Relaxed structures: NaLiNb2O6

In NaLiNb2O6, one O atom in 24 (site 1 of 2) was replaced by N, F or Cl. All runs used one cell of 40 atoms, in which the atoms and the lattice relaxed.

N substituting for O (site 1 of 2) in NaLiNb2O6 (R3), 1 in 24, spin-polarized, relaxed in PBEsol:
40
Lattice="5.2623 3.0641 -4.9541 -0.0081 -6.0655 -4.9243 -5.3078 3.081 -4.9918" pbc="T T T"
Nb -0.019 0.075 -12.714
O 0.508 -1.384 -11.279
O -1.567 0.332 -11.289
O 0.938 1.229 -11.278
Na 2.596 -1.483 -10.31
Na -2.725 -1.406 -10.335
Na -0.057 3.081 -10.349
Li -0.019 0.046 -9.667
O -3.562 -2.82 -8.551
O -0.982 1.765 -8.564
O 1.592 2.938 -8.56
O -0.717 4.56 -8.571
O 1.731 -2.865 -8.503
N -1.034 -1.563 -8.542
O 4.259 -1.622 -8.518
O -3.443 0.02 -8.511
O 1.944 -0.027 -8.538
Nb -2.688 1.566 -7.765
Nb 0.012 -3.029 -7.697
Nb 2.597 1.561 -7.738
Nb 2.64 -1.492 -7.157
Nb -0.047 3.087 -7.182
Nb -2.632 -1.494 -7.137
O 0.974 -1.822 -6.306
O -2.084 0.12 -6.338
O 3.139 0.101 -6.292
O -4.206 1.817 -6.305
O 1.06 1.82 -6.335
O 3.59 2.727 -6.289
O -1.69 2.777 -6.32
O 0.494 -4.486 -6.236
O -1.541 -2.737 -6.249
Na -0.001 0.03 -5.343
Li -2.696 1.589 -4.654
Li -0.048 -3.031 -4.552
Li 2.667 1.568 -4.6
O -0.939 -1.316 -3.561
O -0.705 1.491 -3.56
O 1.599 -0.115 -3.542
Nb -0.01 -0.015 -2.166

F substituting for O (site 1 of 2) in NaLiNb2O6 (R3), 1 in 24, spin-polarized, relaxed in PBEsol:
40
Lattice="5.2811 3.0335 -4.935 0.0043 -6.1188 -4.9624 -5.3114 3.0559 -4.9535" pbc="T T T"
Nb -0.091 -0.015 -12.702
O 0.512 -1.447 -11.259
O -1.603 0.238 -11.307
O 0.899 1.219 -11.182
Na -2.623 -1.555 -10.313
Na 2.65 -1.56 -10.333
Na -0.116 3.068 -10.285
Li 0.118 0.061 -9.552
O 1.653 -2.792 -8.562
F -0.946 -1.564 -8.588
O -3.632 -2.805 -8.519
O 4.268 -1.643 -8.538
O -3.32 -0.077 -8.527
O 1.92 -0.039 -8.52
O -0.893 1.694 -8.511
O 1.62 2.924 -8.494
O -0.74 4.525 -8.529
Nb -2.605 1.536 -7.727
Nb 2.646 1.528 -7.696
Nb 0.035 -3.227 -7.593
Nb 2.562 -1.551 -7.174
Nb -2.796 -1.495 -7.125
Nb 0.011 3.059 -7.128
O -1.609 -2.807 -6.48
O 0.628 -4.57 -6.359
O 3.12 0.039 -6.3
O -2.107 0.06 -6.293
O -4.185 1.725 -6.317
O 1.094 1.792 -6.27
O -1.658 2.716 -6.295
O 0.949 -1.883 -6.245
O 3.632 2.631 -6.235
Na -0.004 -0.009 -5.365
Li -2.674 1.417 -4.655
Li 2.635 1.526 -4.667
Li 0.081 -3.018 -4.431
O -0.9 -1.431 -3.584
O 1.689 -0.154 -3.569
O -0.734 1.408 -3.543
Nb -0.003 -0.11 -2.247

Cl substituting for O (site 1 of 2) in NaLiNb2O6 (R3), 1 in 24, spin-polarized, relaxed in PBEsol:
40
Lattice="5.2644 3.1128 -5.0289 -0.0455 -6.0679 -4.9807 -5.3775 3.1269 -5.1429" pbc="T T T"
Nb -0.186 0.096 -12.948
O 0.534 -1.356 -11.644
O -1.664 0.373 -11.551
O 0.811 1.378 -11.411
Na -2.907 -1.368 -10.62
Na -0.146 3.332 -10.576
Na 2.558 -1.417 -10.456
Li 0.229 0.645 -9.677
Cl -0.852 -1.36 -9.011
O -0.824 4.633 -8.786
O -3.725 -2.681 -8.688
O -3.48 0.051 -8.685
O -1.063 1.865 -8.741
O 1.496 2.829 -8.744
O 4.211 -1.593 -8.596
O 1.932 -0.032 -8.624
O 1.708 -2.959 -8.524
Nb -2.784 1.66 -7.914
Nb 2.586 1.581 -7.819
Nb 0.074 -3.243 -7.631
Nb -0.069 3.096 -7.361
Nb -2.873 -1.403 -7.284
Nb 2.593 -1.458 -7.224
O -1.672 -2.672 -6.622
O -4.284 1.928 -6.56
O -2.227 0.185 -6.481
O 0.977 1.835 -6.452
O -1.75 2.842 -6.507
O 3.525 2.807 -6.475
O 0.968 -1.817 -6.358
O 3.107 0.138 -6.359
O 0.323 -4.487 -6.144
Na -0.114 -0.01 -5.484
Li -2.505 1.708 -4.816
Li 2.598 1.508 -4.626
Li -0.006 -3.141 -4.399
O -0.825 1.434 -3.673
O -0.961 -1.425 -3.601
O 1.591 -0.096 -3.637
Nb -0.075 0.03 -2.338
